Relaxed structures: MgO

Films of MgO with (001) faces were cut to different thicknesses. Each has the bulk's composition, and bare surfaces. The in-plane lattice was held at the bulk's, and all atoms relaxed.

The (001) surface of MgO (Fm-3m), 4.2 Å film, relaxed in PW91 (Quantum ESPRESSO):
4
Lattice="3.0023 0 0 0 3.0023 0 0 0 15.1055" pbc="T T F"
O 0 0 6.461
Mg 1.501 1.501 6.517
Mg 0 0 8.588
O 1.501 1.501 8.644

The (001) surface of MgO (Fm-3m), 8.4 Å film, relaxed in PW91 (Quantum ESPRESSO):
8
Lattice="3.0023 0 0 0 3.0023 0 0 0 19.3164" pbc="T T F"
O 0 0 6.43
Mg 1.501 1.501 6.471
Mg 0 0 8.584
O 1.501 1.501 8.592
O 0 0 10.725
Mg 1.501 1.501 10.732
Mg 0 0 12.845
O 1.501 1.501 12.886

The (001) surface of MgO (Fm-3m), 10.5 Å film, relaxed in PW91 (Quantum ESPRESSO):
10
Lattice="3.0023 0 0 0 3.0023 0 0 0 21.4219" pbc="T T F"
O 0 0 6.408
Mg 1.501 1.501 6.446
Mg 0 0 8.567
O 1.501 1.501 8.572
O 0 0 10.711
Mg 1.501 1.501 10.711
O 1.501 1.501 12.85
Mg 0 0 12.855
O 0 0 15.014
Mg 1.501 1.501 14.976
